Mo6Fe11B5 (C2/m)

The starting structure is that of Mo6Fe11C5 (C2/m), with C replaced by B.

VASP relaxed the atoms and the lattice in PBE, with PBE PAW potentials (B, Fe_pv, Mo_pv), a 520 eV cutoff, Gaussian smearing of 0.1 eV and 5×5×5 k-points along the computed cell's own vectors. The spins are collinear and spin–orbit coupling is left out, so no moment has an orbital part. An atom's moment is the part within a sphere round it, so the atoms' moments needn't add up to the cell's. In a test, such moments on V to Ni lay typically 0.2 to 0.4 μB from measured ordered moments. In a test, a search of spin orders like the one below ended with antiparallel spins for three in four known antiferromagnets, and with parallel ones for seven in eight ferromagnets.

Computing times, on virtual CPUs of a shared Intel Xeon server
Method | k-points | Work | Runs | Total CPU time
PBE (VASP) | 5×5×5 | 1 cell of 22 atoms, relaxed | 5 | 16 h
A total includes any relaxation, mostly from another method's geometry, and further runs for band edges, spin states, other properties or references, whose cells and meshes can differ.

The PBE formation energy is against the pure elements, each relaxed by the same method, and has no fitted corrections. In a test on known compounds, such values lay typically 0.05 eV per atom from measured enthalpies, and over 0.18 in one case of ten. It doesn't show whether the crystal is stable against other compounds.

Net spin moment of the 22-atom cell: PBE gives 12.96 μB
Formation energy: PBE gives −0.150 eV/atom
Volume: PBE gives 10.99 Å³ per atom

In PBE the state given has parallel spins, and no gap or one of under 0.1 eV. Its spins started with sizes of 3 μB on Fe. The crystal was first relaxed from a start with parallel spins, and two other patterns of signs were then tried at that geometry. The first state is the one given. The nearest other had antiparallel spins that don't cancel, with a net moment of 2.81 μB for this cell, and lay 13 meV per atom of Fe above it. An order that wasn't tried may lie lower. The relaxation kept the symmetry of the atoms and their starting spins. Any distortions of under 0.02 Å were then averaged out.

The crystal is monoclinic, C2/m (No. 12), with a = 11.034 Å, b = 7.635 Å, c = 6.657 Å, β = 120.4°. These and the sites are of the conventional cell, and the computed one has 22 atoms.

Element | Site | Position | Spin moment in PBE (μB)
B | 8j | 0.2941, 0.2516, 0.3124 | −0.04
B | 2a | 0, 0, 0 | −0.03
Fe | 8j | 0.1327, 0.3371, 0.3591 | 0.81
Fe | 4i | 0.7538, 0, 0.1954 | 0.53
Fe | 4i | 0.1528, 0, 0.3452 | 2.21
Fe | 4h | 0, 0.1558, 1/2 | 1.79
Fe | 2b | 0, 1/2, 0 | 1.60
Mo | 8j | 0.3866, 0.3003, 0.0524 | −0.13
Mo | 4i | 0.3864, 0, 0.2842 | −0.04